Computed properties of BaZrPb2O7 (Imma)

BaZrPb2O7 was derived from BaHfGe2O7 (Imma; itself made from La2Sn2O7 by substitution) by replacing Hf by Zr, then replacing Ge by Pb.

VASP relaxed the cell in PBEsol, with PBE PAW potentials (O, Zr_sv, Ba_sv, Pb_d), a 520 eV cutoff, Gaussian smearing of 0.02 eV. That geometry also served for the hybrid HSE06@PBE (GPAW). A copy was also relaxed with the machine-learned potential SevenNet-l3i5+D3(BJ).

Computing times, on virtual CPUs of a shared server
Method | k-points | One run
PBEsol (VASP) | 4×4×4 | not given
LAK (VASP) | 4×4×4 | not given
HSE06@PBE (GPAW) | 2×2×2 | 7 min on 6 CPUs
SevenNet-l3i5+D3(BJ) | n/a | 1.4 s on 1 CPU
One run is the wall time to compute the 22-atom cell from scratch, at fixed geometry with those k-points, plus any analysis of its bands, orbitals and charges, which differs between methods.

A machine-learned potential finds that this structure, once disturbed, distorts and gains at least 52 meV per atom. Spin-orbit coupling is left out of the properties listed below, though the crystal holds Pb.

data_BaZrPb2O7
_symmetry_space_group_name_H-M 'Imma'
_symmetry_Int_Tables_number 74
_cell_length_a 7.439
_cell_length_b 7.69
_cell_length_c 11.151
_cell_angle_alpha 90
_cell_angle_beta 90
_cell_angle_gamma 90
loop_
_atom_site_label
_atom_site_fract_x
_atom_site_fract_y
_atom_site_fract_z
O1 0 0.75 0.0759
O2 0 0.25 0.1662
O3 0 0.25 0.5789
O4 0.2565 0.0425 0.1121
Pb1 0 0 0.5
Pb2 0.25 0.25 0.25
Ba1 0.25 0.25 0.75
Zr1 0 0 0

Property | Method and value
Band gap (eV) | PBEsol gives 0.55, HSE06@PBE gives 1.68
Formation energy (eV/atom) | PBEsol gives −1.916, SevenNet-l3i5+D3(BJ) gives −1.893
Volume per atom (Å³) | PBEsol gives 14.50, SevenNet-l3i5+D3(BJ) gives 14.79
Harmonic-mean electron mass (m_e) | PBEsol gives 0.257

In PBEsol the gap is direct; the valence edge is mainly O p; the conduction edge is mainly O p and Pb s.

At 0 K, SevenNet-l3i5+D3(BJ) finds it unstable, with imaginary vibration at the zone centre (down to 176i cm⁻¹).